Monoclinic CrCoSi6P6 from first principles

The starting structure is that of CoSi3P3 (P21), with the Co on one of its sites replaced by Cr.

Method
VASP relaxed the atoms and the lattice in PBE, with PBE PAW potentials (Si, P, Cr_pv, Co), a 520 eV cutoff, Gaussian smearing of 0.1 eV and 5×5×2 k-points along the computed cell's own vectors. The spins are collinear and spin–orbit coupling is left out, so no moment has an orbital part. An atom's moment is the part within a sphere round it, so the atoms' moments needn't add up to the cell's. In a test, such moments on V to Ni lay typically 0.2 to 0.4 μB from measured ordered moments. In a test, a search of spin orders like the one below ended with antiparallel spins for three in four known antiferromagnets, and with parallel ones for seven in eight ferromagnets.

Computing times, on virtual CPUs of a shared Intel Xeon server
Method | k-points | Work | Runs | Total CPU time
PBE (VASP) | 5×5×2 | 1 cell of 28 atoms, relaxed | 5 | 3.7 h
A total includes any relaxation, mostly from another method's geometry, and further runs for band edges, spin states, other properties or references, whose cells and meshes can differ.

The PBE formation energy is against the pure elements, each relaxed by the same method, and has no fitted corrections. In a test on known compounds, such values lay typically 0.05 eV per atom from measured enthalpies, and over 0.18 in one case of ten. It doesn't show whether the crystal is stable against other compounds.

Structure
The crystal is monoclinic (P21). Its 28-atom cell in extended XYZ format, in Å:
28
Lattice="6.0277 0 -0.026 0 5.8216 0 -0.0828 0 13.0633" pbc="T T T"
Si 5.053 2.749 4.032
Si 0.892 5.659 9.005
Si 2.256 2.544 2.782
Si 3.689 5.455 10.255
Si 0.398 4.861 12.473
Si 5.547 1.95 0.564
Si 2.788 2.401 8.905
Si 3.157 5.312 4.133
Si 5.64 2.866 7.487
Si 0.305 5.777 5.55
Si 2.108 2.426 12.115
Si 3.837 5.336 0.922
P 5.759 0.548 10.838
P 0.186 3.459 2.2
P 2.542 0.119 12.151
P 3.403 3.03 0.887
P 5.302 0.603 7.456
P 0.643 3.513 5.582
P 2.069 0.278 2.254
P 3.876 3.189 10.784
P 5.226 0.455 3.6
P 0.719 3.366 9.438
P 3.578 3.757 7.27
P 2.367 0.846 5.768
Cr 3.045 0.153 7.977
Cr 2.9 3.063 5.06
Co -0.023 2.711 11.499
Co 5.967 5.622 1.538

Spin moments in μB, in the same order of atoms:
PBE: −0.02 −0.02 −0.03 −0.03 0.00 0.00 0.00 0.00 0.03 0.03 0.00 0.00 0.01 0.01 0.00 0.00 −0.01 −0.01 0.00 0.00 0.02 0.02 −0.03 −0.03 2.56 2.56 0.03 0.03

Results
Property | Method and value
Net spin moment of the 28-atom cell | PBE gives 6.00 μB
Formation energy | PBE gives −0.222 eV/atom
Volume | PBE gives 16.37 Å³ per atom

In PBE the state given has parallel spins, and a gap at the computed k-points. Its spins started with sizes of 3 μB on Cr and 2.5 μB on Co. The crystal was first relaxed from a start with parallel spins, and one other pattern of signs was then tried at that geometry. The first state is the one given. The other had antiparallel spins that cancel, and lay 16 meV per atom of Cr above it. An order that wasn't tried may lie lower. The relaxation kept the symmetry of the atoms and their starting spins. Any distortions of under 0.02 Å were then averaged out.